LaMgSi (I41md)

This crystal was built from LaAlSi (I41md) by replacing Al by Mg.

Method
The geometry is from LDA (VASP, 450 eV cutoff) under symmetry constraints. Single-point runs followed with LAK (VASP). Values from the machine-learned potential MACE-MPA-0 follow a separate relaxation.

Computing times, on virtual CPUs of a shared server
Method | k-points | One run
LDA (VASP) | 9×9×9 | 2.2 min on 1 CPU
LAK (VASP) | 9×9×9 | 14 min on 2 CPUs
MACE-MPA-0 | n/a | under 1 s on 1 CPU
One run is the wall time to compute the 6-atom cell from scratch, at fixed geometry with those k-points, plus any analysis of its bands, orbitals and charges, which differs between methods.

The density of states is a broadened average over interpolated bands, and can be 20% or more from the value at the Fermi level itself.

Properties
Property | Method and value
Formation energy (eV/atom) | LDA gives −0.432, MACE-MPA-0 gives −0.452
Volume per atom (Å³) | LDA gives 24.12, MACE-MPA-0 gives 25.41
Bulk modulus (GPa) | MACE-MPA-0 gives 59
Density of states at E_F (states/eV per atom) | LDA gives 0.83, LAK gives 0.69

It has no band gap in LDA, and the states at the Fermi level are mainly La d.

Stability
At 0 K, MACE-MPA-0 finds no imaginary vibration in a supercell of 24 atoms.

Structure
The crystal is tetragonal (I41md). Its primitive cell in POSCAR format:
LaMgSi
1.0
-4.3355 0 0
0 -4.3355 0
2.1677 2.1677 7.6982
Mg Si La
2 2 2
Direct
0.0422 0.0422 0.0844
0.7922 0.2922 0.5844
0.9577 0.4577 0.9154
0.2077 0.2077 0.4154
0.3751 0.8751 0.7502
0.6251 0.6251 0.2502